Crystal record: As2FeAlS6 (R3m)

This crystal was modelled from Bi2FeAlO6 (R3; itself made from BiFeO3 by substitution) by replacing Bi by As, then replacing O by S.

The geometry is from PBEsol (VASP, 520 eV cutoff) under symmetry constraints. Single-point runs followed with LDA (Quantum ESPRESSO).

Computing times, on virtual CPUs of a shared server
Method | k-points | One run
PBEsol (VASP) | 6×6×6 | not given
LDA (Quantum ESPRESSO) | 6×6×6 | 3.5 min on 6 CPUs
One run is the wall time to compute the 10-atom cell from scratch, at fixed geometry with those k-points, plus any analysis of its bands, orbitals and charges, which differs between methods.

A machine-learned potential finds that this structure, once disturbed, distorts and gains at least 81 meV per atom. The density of states is a broadened average over interpolated bands, and can be 20% or more from the value at the Fermi level itself. The formation energy's elemental references include the S8 molecule. The spins were started parallel, and another order may lie lower.

The crystal is trigonal, R3m (No. 160, hexagonal axes), with a = 6.468 Å, c = 17.206 Å. Its sites are S 9b (0.3162, 0.1581, 0.1156), 9b (0.1726, 0.3453, 0.2764); Al 3a (0, 0, 0.7093); Fe 3a (0, 0, 0.2106); As 3a (0, 0, 0.5260), 3a (0, 0, 0.0319).

Method | Formation energy (eV/atom) | Spin moment per atom (μB) | Volume per atom (Å³) | Density of states at E_F (states/eV per atom)
PBEsol | −0.235 | 0.26 | 20.78 | 0.42
LDA | n/a | 0.24 | n/a | 0.49

It has no band gap in PBEsol, and the states at the Fermi level are mainly Fe d and S p. Local-orbital PBE in the program CP2K has no result, as it didn't converge within the allowed steps.